Relaxed structures: Hg4CdSeTe4

Films of Hg4CdSeTe4 with (11-20) faces were cut to different thicknesses. Each has the bulk's composition, and bare surfaces. Indices refer to the conventional cell of the ordered crystal (R3m). The in-plane lattice was held at the bulk's, and all atoms relaxed.

The (11-20) surface of Hg4CdSeTe4 (R3m), 4.6 Å film, relaxed in PBEsol:
20
Lattice="18.7267 -0.0004 0 -1.1067 7.8075 0 0 0 15.2812" pbc="T T F"
Te 4.55 1.836 6.21
Te 15.539 3.263 6.191
Te 7.9 5.011 6.229
Te 0.133 6.427 6.203
Se 12.301 0.193 6.462
Hg 7.017 2.585 7.248
Hg 14.673 0.894 7.324
Hg 17.999 3.993 7.251
Hg 10.374 5.651 7.292
Cd 2.572 7.231 7.267
Hg 18.552 0.089 8.031
Hg 10.927 1.747 7.989
Cd 3.126 3.327 8.014
Hg 14.12 4.798 7.957
Hg 6.464 6.489 8.034
Se 11.747 4.097 8.819
Te 8.454 1.107 9.053
Te 0.686 2.524 9.078
Te 3.996 5.74 9.071
Te 14.985 7.167 9.09

The (11-20) surface of Hg4CdSeTe4 (R3m), 6.8 Å film, relaxed in PBEsol:
30
Lattice="18.7267 -0.0004 0 -1.1067 7.8075 0 0 0 17.5624" pbc="T T F"
Te 4.38 1.989 6.293
Te 15.301 3.497 6.276
Te 7.824 5.116 6.295
Te -0.019 6.642 6.265
Se 12.158 0.303 6.496
Hg 14.619 0.948 7.035
Hg 6.975 2.585 6.992
Hg 17.898 4.095 6.976
Cd 2.579 7.223 6.995
Hg 10.405 5.662 7.118
Te 8.46 1.064 8.781
Hg 11.292 1.353 8.781
Te 0.64 2.574 8.781
Cd 3.459 2.935 8.781
Se 11.714 4.089 8.781
Hg 14.418 4.414 8.781
Te 4.054 5.716 8.781
Hg 6.924 6.045 8.781
Te 15.001 7.211 8.781
Hg -0.861 7.538 8.781
Hg 10.405 5.662 10.444
Hg 14.619 0.948 10.528
Hg 6.975 2.585 10.57
Hg 17.898 4.095 10.586
Cd 2.579 7.223 10.567
Se 12.158 0.303 11.067
Te 4.38 1.989 11.269
Te 15.301 3.497 11.286
Te 7.824 5.116 11.268
Te -0.019 6.642 11.298

The (11-20) surface of Hg4CdSeTe4 (R3m), 9.1 Å film, relaxed in PBEsol:
40
Lattice="18.7267 -0.0004 0 -1.1067 7.8075 0 0 0 19.8436" pbc="T T F"
Te 4.444 1.952 6.213
Te 15.398 3.378 6.175
Te 7.894 5.076 6.241
Te -0.003 6.552 6.172
Se 12.195 0.245 6.541
Hg 6.968 2.615 7.122
Hg 17.921 4.065 7.113
Cd 2.503 7.275 7.102
Hg 14.616 0.958 7.235
Hg 10.361 5.66 7.355
Hg 11.131 1.647 8.445
Hg 14.248 4.615 8.353
Hg 6.711 6.269 8.436
Hg 17.628 7.697 8.44
Cd 3.392 3.018 8.554
Te 3.959 5.772 8.898
Te 8.407 1.154 8.968
Te 0.626 2.599 8.951
Se 11.697 4.178 9.01
Te 14.913 7.25 9.031
Se 12.25 0.274 10.834
Te 15.466 3.346 10.812
Te 4.513 1.868 10.946
Te 7.854 5.058 10.876
Te 0.073 6.503 10.892
Cd 2.838 6.922 11.289
Hg 7.264 2.365 11.407
Hg 18.182 3.793 11.403
Hg 10.577 5.551 11.398
Hg 14.802 0.712 11.491
Hg 10.914 1.756 12.489
Hg 14.062 4.861 12.609
Hg 18.474 0.161 12.731
Cd 3.056 3.371 12.742
Hg 6.415 6.518 12.722
Se 11.641 4.149 13.303
Te 8.447 1.172 13.602
Te 3.89 5.856 13.63
Te 0.55 2.648 13.671
Te 14.845 7.282 13.669
